Relaxed structures: Ag2ZnAlTe4

In Ag2ZnAlTe4, one Al atom in 4 was replaced by Ge, In or Sn. All runs used one cell of 32 atoms, in which the atoms and the lattice relaxed.

Ag2ZnAlTe4 (I-4), relaxed in r2SCAN:
{"group": "I-4", "cell": {"a": 6.316, "c": 12.14}, "sites": [["Ag", "2a", 0, 0, 0], ["Ag", "2d", 0, 0.5, 0.75], ["Al", "2c", 0, 0.5, 0.25], ["Te", "8g", 0.2328, 0.2511, 0.375], ["Zn", "2b", 0, 0, 0.5]]}

Ag2ZnAlTe4 (I-4), relaxed in PBEsol:
{"group": "I-4", "cell": {"a": 6.216, "c": 12.157}, "sites": [["Ag", "2a", 0, 0, 0], ["Ag", "2d", 0, 0.5, 0.75], ["Al", "2c", 0, 0.5, 0.25], ["Te", "8g", 0.2373, 0.2496, 0.3756], ["Zn", "2b", 0, 0, 0.5]]}

Ag2ZnAlTe4 (I-4), relaxed in HSE06:
{"group": "I-4", "cell": {"a": 6.341, "c": 12.128}, "sites": [["Ag", "2a", 0, 0, 0], ["Ag", "2d", 0, 0.5, 0.75], ["Al", "2c", 0, 0.5, 0.25], ["Te", "8g", 0.2323, 0.2525, 0.3744], ["Zn", "2b", 0, 0, 0.5]]}

Ge substituting for Al in Ag2ZnAlTe4 (I-4), 1 in 4, relaxed in r2SCAN:
{"group": "I-4", "cell": {"a": 8.936, "c": 24.291}, "sites": [["Ag", "4e", 0, 0, 0.2495], ["Ag", "4f", 0, 0.5, 0.0021], ["Ag", "8g", 0.2479, 0.2488, 0.8752], ["Al", "2a", 0, 0, 0], ["Al", "2b", 0, 0, 0.5], ["Al", "2c", 0, 0.5, 0.25], ["Ge", "2d", 0, 0.5, 0.75], ["Te", "8g", 0.0079, 0.2595, 0.6871], ["Te", "8g", 0.008, 0.7578, 0.9386], ["Te", "8g", 0.0081, 0.7617, 0.4363], ["Te", "8g", 0.0082, 0.2594, 0.1876], ["Zn", "8g", 0.2465, 0.2471, 0.1243]]}

Ge substituting for Al in Ag2ZnAlTe4 (I-4), 1 in 4, relaxed in PBEsol:
{"group": "I-4", "cell": {"a": 8.801, "c": 24.287}, "sites": [["Ag", "4e", 0, 0, 0.2498], ["Ag", "4f", 0, 0.5, 0.0021], ["Ag", "8g", 0.2476, 0.2491, 0.8751], ["Al", "2a", 0, 0, 0], ["Al", "2b", 0, 0, 0.5], ["Al", "2c", 0, 0.5, 0.25], ["Ge", "2d", 0, 0.5, 0.75], ["Te", "8g", 0.0063, 0.7587, 0.436], ["Te", "8g", 0.0065, 0.7547, 0.9384], ["Te", "8g", 0.0065, 0.256, 0.6867], ["Te", "8g", 0.0066, 0.2564, 0.1874], ["Zn", "8g", 0.2468, 0.2471, 0.1244]]}

Ge substituting for Al in Ag2ZnAlTe4 (I-4), 1 in 4, relaxed in HSE06:
{"group": "I-4", "cell": {"a": 8.967, "c": 24.303}, "sites": [["Ag", "4e", 0, 0, 0.249], ["Ag", "4f", 0, 0.5, 0.0022], ["Ag", "8g", 0.2478, 0.2488, 0.8751], ["Al", "2a", 0, 0, 0], ["Al", "2b", 0, 0, 0.5], ["Al", "2c", 0, 0.5, 0.25], ["Ge", "2d", 0, 0.5, 0.75], ["Te", "8g", 0.0073, 0.7588, 0.9389], ["Te", "8g", 0.0076, 0.7628, 0.4366], ["Te", "8g", 0.0077, 0.2612, 0.6877], ["Te", "8g", 0.0078, 0.2605, 0.1878], ["Zn", "8g", 0.2462, 0.247, 0.1241]]}

In substituting for Al in Ag2ZnAlTe4 (I-4), 1 in 4, relaxed in r2SCAN:
{"group": "I-4", "cell": {"a": 8.948, "c": 24.488}, "sites": [["Ag", "4e", 0, 0, 0.2491], ["Ag", "4f", 0, 0.5, 0.5026], ["Ag", "8g", 0.2454, 0.7483, 0.1237], ["Al", "2a", 0, 0, 0], ["Al", "2b", 0, 0, 0.5], ["Al", "2c", 0, 0.5, 0.25], ["In", "2d", 0, 0.5, 0.75], ["Te", "8g", 0.007, 0.7565, 0.4395], ["Te", "8g", 0.0074, 0.2462, 0.6831], ["Te", "8g", 0.0086, 0.7613, 0.9371], ["Te", "8g", 0.0092, 0.2595, 0.1875], ["Zn", "8g", 0.2467, 0.7471, 0.3766]]}

In substituting for Al in Ag2ZnAlTe4 (I-4), 1 in 4, relaxed in PBEsol:
{"group": "I-4", "cell": {"a": 8.815, "c": 24.462}, "sites": [["Ag", "4e", 0, 0, 0.2494], ["Ag", "4f", 0, 0.5, 0.5024], ["Ag", "8g", 0.2452, 0.7482, 0.1237], ["Al", "2a", 0, 0, 0], ["Al", "2b", 0, 0, 0.5], ["Al", "2c", 0, 0.5, 0.25], ["In", "2d", 0, 0.5, 0.75], ["Te", "8g", 0.0057, 0.2438, 0.6829], ["Te", "8g", 0.0059, 0.7537, 0.4391], ["Te", "8g", 0.0069, 0.7583, 0.9368], ["Te", "8g", 0.0076, 0.2564, 0.1873], ["Zn", "8g", 0.2471, 0.7472, 0.3765]]}

In substituting for Al in Ag2ZnAlTe4 (I-4), 1 in 4, relaxed in HSE06:
{"group": "I-4", "cell": {"a": 8.98, "c": 24.484}, "sites": [["Ag", "4e", 0, 0, 0.2492], ["Ag", "4f", 0, 0.5, 0.5023], ["Ag", "8g", 0.2453, 0.7484, 0.1237], ["Al", "2a", 0, 0, 0], ["Al", "2b", 0, 0, 0.5], ["Al", "2c", 0, 0.5, 0.25], ["In", "2d", 0, 0.5, 0.75], ["Te", "8g", 0.0065, 0.7578, 0.4398], ["Te", "8g", 0.0071, 0.2472, 0.6834], ["Te", "8g", 0.0079, 0.7622, 0.9375], ["Te", "8g", 0.0089, 0.2603, 0.1878], ["Zn", "8g", 0.247, 0.7471, 0.3768]]}

Sn substituting for Al in Ag2ZnAlTe4 (I-4), 1 in 4, relaxed in r2SCAN:
{"group": "I-4", "cell": {"a": 8.962, "c": 24.46}, "sites": [["Ag", "4e", 0, 0, 0.2485], ["Ag", "4f", 0, 0.5, 0.5008], ["Ag", "8g", 0.2448, 0.7503, 0.1237], ["Al", "2a", 0, 0, 0], ["Al", "2b", 0, 0, 0.5], ["Al", "2c", 0, 0.5, 0.25], ["Sn", "2d", 0, 0.5, 0.75], ["Te", "8g", 0.0069, 0.7587, 0.4385], ["Te", "8g", 0.0084, 0.2475, 0.6832], ["Te", "8g", 0.0084, 0.7603, 0.9379], ["Te", "8g", 0.0089, 0.26, 0.1876], ["Zn", "8g", 0.2434, 0.251, 0.1227]]}

Sn substituting for Al in Ag2ZnAlTe4 (I-4), 1 in 4, relaxed in PBEsol:
{"group": "I-4", "cell": {"a": 8.829, "c": 24.433}, "sites": [["Ag", "4e", 0, 0, 0.249], ["Ag", "4f", 0, 0.5, 0.5007], ["Ag", "8g", 0.2452, 0.7503, 0.1238], ["Al", "2a", 0, 0, 0], ["Al", "2b", 0, 0, 0.5], ["Al", "2c", 0, 0.5, 0.25], ["Sn", "2d", 0, 0.5, 0.75], ["Te", "8g", 0.0055, 0.7558, 0.4381], ["Te", "8g", 0.0067, 0.7571, 0.9377], ["Te", "8g", 0.0069, 0.2441, 0.6827], ["Te", "8g", 0.0072, 0.2568, 0.1874], ["Zn", "8g", 0.2435, 0.2507, 0.1229]]}

Sn substituting for Al in Ag2ZnAlTe4 (I-4), 1 in 4, relaxed in HSE06:
{"group": "I-4", "cell": {"a": 8.993, "c": 24.466}, "sites": [["Ag", "4e", 0, 0, 0.2484], ["Ag", "4f", 0, 0.5, 0.5005], ["Ag", "8g", 0.245, 0.7505, 0.1238], ["Al", "2a", 0, 0, 0], ["Al", "2b", 0, 0, 0.5], ["Al", "2c", 0, 0.5, 0.25], ["Sn", "2d", 0, 0.5, 0.75], ["Te", "8g", 0.0064, 0.7601, 0.4387], ["Te", "8g", 0.0078, 0.7611, 0.9384], ["Te", "8g", 0.0083, 0.2492, 0.6837], ["Te", "8g", 0.0086, 0.2609, 0.1878], ["Zn", "8g", 0.2431, 0.2507, 0.1225]]}
